Relaxed structures: MgSiN2

In MgSiN2, one Mg atom in 8 was replaced by Ca or Rh. All runs used one cell of 32 atoms, in which the atoms and the lattice relaxed.

Ca substituting for Mg in MgSiN2 (Pna21), 1 in 8, relaxed in HSE06:
32
Lattice="-5.2844 -0.0015 -5.0146 5.2788 0.0002 -5.0087 -0.0039 -6.5395 -5.0125" pbc="T T T"
N 0.566 -5.549 -12.766
Si -0.364 -4.107 -12.427
N -2.76 -5.903 -10.773
N 2.451 -5.921 -10.702
N -0.222 -3.921 -10.701
Mg 0.474 -5.733 -10.02
Mg -2.166 -4.061 -10.027
Mg 3.037 -4.022 -10.021
Si 0.353 -2.466 -9.98
N 0.248 -2.634 -8.247
N -2.372 -0.627 -8.242
N -2.081 -4.3 -7.922
N 3.233 -4.283 -7.915
N 0.58 -5.503 -7.836
Si 2.309 -5.716 -7.467
Si -0.392 -4.049 -7.476
Mg -3.086 -2.466 -7.525
Mg 2.186 -2.464 -7.512
Si -3.004 -5.723 -7.425
Mg -0.456 -0.828 -7.424
N -0.364 -3.742 -5.779
N 4.612 -1.179 -5.495
N 2.026 -2.264 -5.396
N -3.233 -2.199 -5.41
N -0.554 -0.99 -5.304
Ca 0.358 -5.749 -5.058
Si 2.995 -0.867 -4.962
Si 0.348 -2.439 -4.936
Si -2.259 -0.798 -4.94
N 0.266 -2.697 -3.209
N -2.42 -0.612 -3.212
Mg -0.46 -0.84 -2.575

Ca substituting for Mg in MgSiN2 (Pna21), 1 in 8, relaxed in PBEsol:
32
Lattice="-5.29 -0.0006 -5.02 5.285 -0.0021 -5.0147 -0.0016 -6.5613 -5.0191" pbc="T T T"
N 0.563 -5.572 -12.795
Si -0.364 -4.124 -12.447
N -2.764 -5.919 -10.779
N 2.454 -5.938 -10.712
N -0.221 -3.936 -10.713
Mg 0.473 -5.753 -10.03
Mg -2.17 -4.072 -10.039
Mg 3.04 -4.039 -10.031
Si 0.359 -2.474 -9.992
N 0.25 -2.643 -8.251
N -2.378 -0.631 -8.246
N -2.088 -4.313 -7.933
N 3.232 -4.297 -7.925
N 0.578 -5.527 -7.85
Si 2.309 -5.736 -7.475
Si -0.393 -4.07 -7.486
Mg -3.086 -2.475 -7.532
Mg 2.194 -2.474 -7.52
Si -3.01 -5.741 -7.436
Mg -0.454 -0.831 -7.437
N -0.36 -3.762 -5.782
N 4.629 -1.179 -5.502
N 2.036 -2.272 -5.404
N -3.228 -2.21 -5.418
N -0.549 -0.992 -5.315
Ca 0.362 -5.768 -5.067
Si 3.005 -0.867 -4.968
Si 0.352 -2.448 -4.94
Si -2.259 -0.802 -4.947
N 0.266 -2.701 -3.207
N -2.424 -0.616 -3.213
Mg -0.457 -0.841 -2.576

Rh substituting for Mg in MgSiN2 (Pna21), 1 in 8, spin-polarized, relaxed in HSE06:
32
Lattice="-5.2309 0.0112 -4.9165 5.2415 -0.0027 -4.9277 0.0139 -6.5661 -4.9165" pbc="T T T"
N 0.571 -5.518 -12.804
Si -0.345 -4.105 -12.269
N -2.717 -5.952 -10.507
N 2.342 -5.958 -10.543
N -0.2 -3.954 -10.532
Mg 3.06 -4.115 -9.852
Mg 0.422 -5.767 -9.78
Mg -2.196 -4.088 -9.846
Si 0.4 -2.499 -9.794
N 0.278 -2.682 -8.072
N -2.042 -4.307 -7.749
N 3.18 -4.302 -7.75
N 0.556 -5.549 -7.533
Mg -0.394 -0.783 -7.464
Si -2.983 -5.742 -7.355
Mg -3.027 -2.46 -7.387
Mg 2.201 -2.476 -7.376
Si 2.312 -5.744 -7.277
Si -0.377 -4.061 -7.294
N -0.267 -3.763 -5.595
N -3.155 -2.265 -5.292
N 2.073 -2.253 -5.277
N 4.663 -1.138 -5.287
N -0.532 -0.993 -5.281
Rh 0.346 -5.687 -5.142
Si 2.992 -0.823 -4.871
Si 0.393 -2.394 -4.827
Si -2.233 -0.838 -4.844
N 2.856 -0.605 -3.153
N 0.254 -2.647 -3.115
N -2.365 -0.63 -3.123
Mg -0.444 -0.837 -2.408

Rh substituting for Mg in MgSiN2 (Pna21), 1 in 8, spin-polarized, relaxed in PBEsol:
32
Lattice="-5.234 0.0155 -4.9226 5.2431 -0.0043 -4.9323 0.0169 -6.5881 -4.9201" pbc="T T T"
N 0.57 -5.529 -12.842
Si -0.346 -4.115 -12.287
N 2.328 -5.977 -10.555
N -2.728 -5.983 -10.508
N -0.209 -3.969 -10.542
Mg -2.218 -4.104 -9.859
Mg 3.064 -4.147 -9.857
Mg 0.41 -5.784 -9.78
Si 0.402 -2.507 -9.805
N 0.279 -2.688 -8.076
N -2.046 -4.319 -7.762
N 3.175 -4.316 -7.75
N 0.555 -5.568 -7.532
Mg -0.386 -0.779 -7.489
Si -2.986 -5.759 -7.369
Mg -3.02 -2.467 -7.396
Mg 2.207 -2.486 -7.379
Si 2.314 -5.767 -7.281
Si -0.379 -4.073 -7.3
N -0.264 -3.775 -5.594
N -3.148 -2.287 -5.298
N 2.086 -2.258 -5.282
N 4.684 -1.126 -5.282
N -0.531 -0.993 -5.298
Rh 0.357 -5.684 -5.161
Si 3.001 -0.815 -4.878
Si 0.4 -2.394 -4.83
Si -2.234 -0.854 -4.847
N 2.856 -0.609 -3.153
N 0.254 -2.647 -3.113
N -2.363 -0.636 -3.121
Mg -0.437 -0.833 -2.396

Rh substituting for Mg in MgSiN2 (Pna21), 1 in 8, spin-polarized, relaxed in r2SCAN:
32
Lattice="-5.2365 0.0125 -4.9272 5.2477 -0.0034 -4.939 0.0155 -6.572 -4.9271" pbc="T T T"
N 0.573 -5.522 -12.815
Si -0.346 -4.105 -12.292
N 2.347 -5.964 -10.566
N -0.205 -3.956 -10.553
N -2.717 -5.963 -10.536
Mg -2.205 -4.095 -9.868
Mg 3.069 -4.123 -9.871
Mg 0.425 -5.77 -9.806
Si 0.402 -2.502 -9.814
N 0.28 -2.682 -8.089
N -2.044 -4.31 -7.768
N 3.184 -4.305 -7.766
N 0.56 -5.551 -7.566
Mg -0.395 -0.784 -7.479
Si -2.982 -5.747 -7.367
Mg -3.029 -2.462 -7.403
Mg 2.205 -2.477 -7.392
Si 2.316 -5.751 -7.296
Si -0.375 -4.064 -7.313
N -0.271 -3.759 -5.612
N -3.157 -2.27 -5.303
N 2.076 -2.255 -5.291
N 4.669 -1.143 -5.303
N -0.532 -0.994 -5.292
Rh 0.342 -5.688 -5.143
Si -2.234 -0.841 -4.854
Si 2.998 -0.824 -4.881
Si 0.396 -2.395 -4.837
N 2.861 -0.607 -3.161
N 0.256 -2.65 -3.123
N -2.366 -0.629 -3.131
Mg -0.44 -0.833 -2.414
